Relaxed structures: WMoGe2Si2

Shear strain was applied to WMoGe2Si2 between [100] and [010]. The strain is the decrease of the right angle between them, in hundredths of a radian. Indices refer to the conventional cell of the ordered crystal (Cmmm). Only the atoms relaxed in the strained cells.

WMoGe2Si2 (Cmmm), +0.75% shear strain between [100] and [010], relaxed in PBE (Quantum ESPRESSO):
{"group": "P2/m", "cell": {"a": 4.645, "b": 4.64, "c": 4.649, "beta": 119.6}, "sites": [["Ge", "2m", 0.3311, 0, 0.6655], ["Mo", "1f", 0, 0.5, 0.5], ["Si", "2n", 0.3216, 0.5, 0.1605], ["W", "1a", 0, 0, 0]]}

WMoGe2Si2 (Cmmm), +1.5% shear strain between [100] and [010], relaxed in PBE (Quantum ESPRESSO):
{"group": "P2/m", "cell": {"a": 4.63, "b": 4.64, "c": 4.65, "beta": 119.28}, "sites": [["Ge", "2m", 0.3311, 0, 0.6654], ["Mo", "1f", 0, 0.5, 0.5], ["Si", "2n", 0.3216, 0.5, 0.1602], ["W", "1a", 0, 0, 0]]}

WMoGe2Si2 (Cmmm), +2.25% shear strain between [100] and [010], relaxed in PBE (Quantum ESPRESSO):
{"group": "P2/m", "cell": {"a": 4.615, "b": 4.64, "c": 4.65, "beta": 118.95}, "sites": [["Ge", "2m", 0.3312, 0, 0.6654], ["Mo", "1f", 0, 0.5, 0.5], ["Si", "2n", 0.3217, 0.5, 0.1599], ["W", "1a", 0, 0, 0]]}
